Na3YIn2S6 (C2/m)

This crystal was built from NaInS2 (R-3m) by replacing 33.3% of the In by Y in an ordered pattern.

VASP relaxed the cell in PBEsol, with PBE PAW potentials (Na_pv, S, Y_sv, In_d), a 450 eV cutoff, Gaussian smearing of 0.02 eV. That geometry also served for the hybrid PBE0@PBE (GPAW). A copy was also relaxed with the machine-learned potential PET-OMAD-S.

Computing times, on virtual CPUs of a shared server
Method | k-points | One run
PBEsol (VASP) | 5×5×4 | not given
r2SCAN (VASP) | 5×5×4 | not given
PBE0@PBE (GPAW) | 3×3×2 | 3 min on 2 CPUs
PET-OMAD-S | n/a | under 1 s on 1 CPU
One run is the wall time to compute the 12-atom cell from scratch, at fixed geometry with those k-points, plus any analysis of its bands, orbitals and charges, which differs between methods.

The PBE0@PBE k-mesh misses a band edge, which was reached by a step of 0.36 eV along the PBEsol bands. The formation energy's elemental references include the S8 molecule.

The crystal is monoclinic (C2/m). Its primitive cell in extended XYZ format, in Å:
12
Lattice="-5.7585 -3.3247 0 5.7601 -3.3274 0 1.9195 1.1082 6.6535" pbc="T T T"
Na -1.919 -1.108 3.327
Na 0.001 -4.435 3.327
Na 1.92 -1.108 3.327
S -3.783 -2.184 1.493
S 3.783 -2.187 1.487
S -0.001 -2.283 1.487
S -1.862 -3.357 5.166
S -0.056 -0.032 5.161
S 1.922 -3.261 5.166
Y 0 0 0
In 1.92 -3.325 0
In -1.918 -3.327 0

At 0 K, PBEsol finds no imaginary vibration at the zone centre. Its PBEsol energy of mixing from NaInS2 and NaYS2 in the R-3m structure is +24 meV/atom.

Method | Band gap (eV) | Formation energy (eV/atom) | Volume per atom (Å³) | Mean static permittivity
PBEsol | 2.03 | −1.214 | 21.24 | 15.0
PBE0@PBE | 3.83 | n/a | n/a | n/a
PET-OMAD-S | n/a | −1.223 | 21.25 | n/a

In PBEsol the gap is nearly direct in this ordered cell; the valence edge is mainly S p; the conduction edge is mainly In s and Y d.